V2WC3 (P-62c)

This crystal was derived from WN (P-6m2) by replacing 66.7% of the W by V in an ordered pattern, then replacing N by C.

We optimised the atoms and lattice with plane-wave r2SCAN in VASP, keeping the symmetry. For comparison we relaxed it with the machine-learned potential PET-OMAD-S and LAK (VASP).

Computing times, on virtual CPUs of a shared server
Method | k-points | One run
r2SCAN (VASP) | 7×7×6 | not given
r2SCAN (GPAW) | 7×7×6 | 34 min on 8 CPUs
LAK (VASP) | 7×7×6 | not given
PET-OMAD-S | n/a | under 1 s on 1 CPU
One run is the wall time to compute the 12-atom cell from scratch, at fixed geometry with those k-points, plus any analysis of its bands, orbitals and charges, which differs between methods.

The density of states is a broadened average over interpolated bands, and can be 20% or more from the value at the Fermi level itself. The formation energy's elemental references include diamond-cubic C.

The crystal is hexagonal (P-62c). Its primitive cell in POSCAR format:
V2WC3
1.0
0 4.9578 0
-4.2935 -2.4789 0
0 0 5.4493
C V W
6 4 2
Direct
0.0027 0.6667 0
0.0027 0.6667 0.5
0.3333 0.336 0
0.3333 0.336 0.5
0.664 0.9973 0
0.664 0.9973 0.5
0 0 0.25
0.3333 0.6667 0.25
0.3333 0.6667 0.75
0.6667 0.3333 0.75
0 0 0.75
0.6667 0.3333 0.25

Method | Formation energy (eV/atom) | Volume per atom (Å³) | Bulk modulus (GPa) | Density of states within 0.4 eV of E_F (states/eV per atom)
r2SCAN | −0.181 | 9.67 | n/a | 0.75
PET-OMAD-S | −0.282 | 9.41 | 309 | n/a
LAK | −0.100 | 9.86 | n/a | 0.77

It has no band gap in r2SCAN, and the states at the Fermi level are mainly V d.

At 0 K, PET-OMAD-S finds no imaginary vibration at the zone centre.